Relaxed structures: PbMg4SeTe4

In PbMg4SeTe4, every Mg atom was replaced by Zn or Hg. Each began in the structure of PbMg4SeTe4, and the atoms and the lattice relaxed within its symmetry.

PbMg4SeTe4 (R3m), unstable to distortion according to a learned potential, relaxed in r2SCAN (VASP):
{"group": "R3m", "cell": {"a": 4.51, "c": 58.48}, "sites": [["Mg", "3a", 0, 0, 0.0063], ["Mg", "3a", 0, 0, 0.1898], ["Mg", "3a", 0, 0, 0.4038], ["Mg", "3a", 0, 0, 0.8014], ["Pb", "3a", 0, 0, 0.5969], ["Se", "3a", 0, 0, 0.1455], ["Te", "3a", 0, 0, 0.3554], ["Te", "3a", 0, 0, 0.5399], ["Te", "3a", 0, 0, 0.7531], ["Te", "3a", 0, 0, 0.958]]}

PbZn4SeTe4 (R3m), unstable to distortion according to a learned potential, relaxed in r2SCAN (VASP):
{"group": "R3m", "cell": {"a": 4.292, "c": 56.882}, "sites": [["Pb", "3a", 0, 0, 0.5973], ["Se", "3a", 0, 0, 0.1442], ["Te", "3a", 0, 0, 0.3568], ["Te", "3a", 0, 0, 0.5374], ["Te", "3a", 0, 0, 0.7525], ["Te", "3a", 0, 0, 0.9613], ["Zn", "3a", 0, 0, 0.0086], ["Zn", "3a", 0, 0, 0.1881], ["Zn", "3a", 0, 0, 0.404], ["Zn", "3a", 0, 0, 0.7998]]}

PbHg4SeTe4 (R3m), unstable to distortion according to a learned potential, relaxed in r2SCAN (VASP):
{"group": "R3m", "cell": {"a": 4.604, "c": 59.639}, "sites": [["Hg", "3a", 0, 0, 0.199], ["Hg", "3a", 0, 0, 0.5969], ["Hg", "3a", 0, 0, 0.8087], ["Hg", "3a", 0, 0, 0.994], ["Pb", "3a", 0, 0, 0.4023], ["Se", "3a", 0, 0, 0.8543], ["Te", "3a", 0, 0, 0.0429], ["Te", "3a", 0, 0, 0.2478], ["Te", "3a", 0, 0, 0.4588], ["Te", "3a", 0, 0, 0.6453]]}
